Relaxed structures: ZnO

In ZnO, one Zn atom in 27 was replaced by Na, Ca or Zr. All runs used one cell of 54 atoms, in which the atoms and the lattice relaxed.

ZnO (Fm-3m), relaxed in PBE0-1/3:
{"group": "Fm-3m", "cell": {"a": 4.257}, "sites": [["O", "4b", 0, 0, 0.5], ["Zn", "4a", 0, 0, 0]]}

Na substituting for Zn in ZnO (Fm-3m), 1 in 27, spin-polarized, relaxed in r2SCAN:
{"group": "Fm-3m", "cell": {"a": 12.811}, "sites": [["Na", "4a", 0, 0, 0], ["O", "4b", 0, 0, 0.5], ["O", "24e", 0, 0, 0.1751], ["O", "32f", 0.1669, 0.1669, 0.1669], ["O", "48i", 0, 0.1673, 0.3327], ["Zn", "24e", 0, 0, 0.3333], ["Zn", "32f", 0.1665, 0.1665, 0.3335], ["Zn", "48h", 0, 0.1656, 0.1656]]}

Na substituting for Zn in ZnO (Fm-3m), 1 in 27, spin-polarized, relaxed in PBEsol:
{"group": "Fm-3m", "cell": {"a": 12.805}, "sites": [["Na", "4a", 0, 0, 0], ["O", "4b", 0, 0, 0.5], ["O", "24e", 0, 0, 0.1755], ["O", "32f", 0.1669, 0.1669, 0.1669], ["O", "48i", 0, 0.1674, 0.3326], ["Zn", "24e", 0, 0, 0.3334], ["Zn", "32f", 0.1665, 0.1665, 0.3335], ["Zn", "48h", 0, 0.1656, 0.1656]]}

Na substituting for Zn in ZnO (Fm-3m), 1 in 27, spin-polarized, relaxed in r2SCAN+rVV10 (doubtful):
{"group": "Fm-3m", "cell": {"a": 12.771}, "sites": [["Na", "4a", 0, 0, 0], ["O", "4b", 0, 0, 0.5], ["O", "24e", 0, 0, 0.1749], ["O", "32f", 0.1669, 0.1669, 0.1669], ["O", "48i", 0, 0.1673, 0.3327], ["Zn", "24e", 0, 0, 0.3334], ["Zn", "32f", 0.1665, 0.1665, 0.3335], ["Zn", "48h", 0, 0.1655, 0.1655]]}

Na substituting for Zn in ZnO (Fm-3m), 1 in 27, spin-polarized, relaxed in PBE0-1/3:
{"group": "Fm-3m", "cell": {"a": 12.785}, "sites": [["Na", "4a", 0, 0, 0], ["O", "4b", 0, 0, 0.5], ["O", "24e", 0, 0, 0.1752], ["O", "32f", 0.1667, 0.1667, 0.1667], ["O", "48i", 0, 0.167, 0.333], ["Zn", "24e", 0, 0, 0.333], ["Zn", "32f", 0.1667, 0.1667, 0.3333], ["Zn", "48h", 0, 0.1658, 0.1658]]}

Ca substituting for Zn in ZnO (Fm-3m), 1 in 27, relaxed in r2SCAN:
{"group": "Fm-3m", "cell": {"a": 12.862}, "sites": [["Ca", "4a", 0, 0, 0], ["O", "4b", 0, 0, 0.5], ["O", "24e", 0, 0, 0.1751], ["O", "32f", 0.1666, 0.1666, 0.1666], ["O", "48i", 0, 0.1671, 0.3329], ["Zn", "24e", 0, 0, 0.3339], ["Zn", "32f", 0.1665, 0.1665, 0.3335], ["Zn", "48h", 0, 0.1683, 0.1683]]}

Ca substituting for Zn in ZnO (Fm-3m), 1 in 27, relaxed in PBEsol:
{"group": "Fm-3m", "cell": {"a": 12.851}, "sites": [["Ca", "4a", 0, 0, 0], ["O", "4b", 0, 0, 0.5], ["O", "24e", 0, 0, 0.175], ["O", "32f", 0.1666, 0.1666, 0.1666], ["O", "48i", 0, 0.1671, 0.3329], ["Zn", "24e", 0, 0, 0.3339], ["Zn", "32f", 0.1665, 0.1665, 0.3335], ["Zn", "48h", 0, 0.1682, 0.1682]]}

Ca substituting for Zn in ZnO (Fm-3m), 1 in 27, relaxed in r2SCAN+rVV10:
{"group": "Fm-3m", "cell": {"a": 12.822}, "sites": [["Ca", "4a", 0, 0, 0], ["O", "4b", 0, 0, 0.5], ["O", "24e", 0, 0, 0.1751], ["O", "32f", 0.1666, 0.1666, 0.1666], ["O", "48i", 0, 0.167, 0.333], ["Zn", "24e", 0, 0, 0.334], ["Zn", "32f", 0.1665, 0.1665, 0.3335], ["Zn", "48h", 0, 0.1682, 0.1682]]}

Ca substituting for Zn in ZnO (Fm-3m), 1 in 27, relaxed in PBE0-1/3:
{"group": "Fm-3m", "cell": {"a": 12.831}, "sites": [["Ca", "4a", 0, 0, 0], ["O", "4b", 0, 0, 0.5], ["O", "24e", 0, 0, 0.1748], ["O", "32f", 0.1666, 0.1666, 0.1666], ["O", "48i", 0, 0.1671, 0.3329], ["Zn", "24e", 0, 0, 0.3338], ["Zn", "32f", 0.1665, 0.1665, 0.3335], ["Zn", "48h", 0, 0.1683, 0.1683]]}

Zr substituting for Zn in ZnO (Fm-3m), 1 in 27, relaxed in r2SCAN:
{"group": "Fm-3m", "cell": {"a": 12.944}, "sites": [["O", "4b", 0, 0, 0.5], ["O", "24e", 0, 0, 0.1632], ["O", "32f", 0.1657, 0.1657, 0.1657], ["O", "48i", 0, 0.1658, 0.3342], ["Zn", "24e", 0, 0, 0.3352], ["Zn", "32f", 0.167, 0.167, 0.333], ["Zn", "48h", 0, 0.1711, 0.1711], ["Zr", "4a", 0, 0, 0]]}

Zr substituting for Zn in ZnO (Fm-3m), 1 in 27, relaxed in PBEsol:
{"group": "Fm-3m", "cell": {"a": 12.928}, "sites": [["O", "4b", 0, 0, 0.5], ["O", "24e", 0, 0, 0.1632], ["O", "32f", 0.1655, 0.1655, 0.1655], ["O", "48i", 0, 0.1658, 0.3342], ["Zn", "24e", 0, 0, 0.3351], ["Zn", "32f", 0.167, 0.167, 0.333], ["Zn", "48h", 0, 0.171, 0.171], ["Zr", "4a", 0, 0, 0]]}

Zr substituting for Zn in ZnO (Fm-3m), 1 in 27, relaxed in r2SCAN+rVV10:
{"group": "Fm-3m", "cell": {"a": 12.904}, "sites": [["O", "4b", 0, 0, 0.5], ["O", "24e", 0, 0, 0.1635], ["O", "32f", 0.1656, 0.1656, 0.1656], ["O", "48i", 0, 0.1658, 0.3342], ["Zn", "24e", 0, 0, 0.3351], ["Zn", "32f", 0.167, 0.167, 0.333], ["Zn", "48h", 0, 0.171, 0.171], ["Zr", "4a", 0, 0, 0]]}
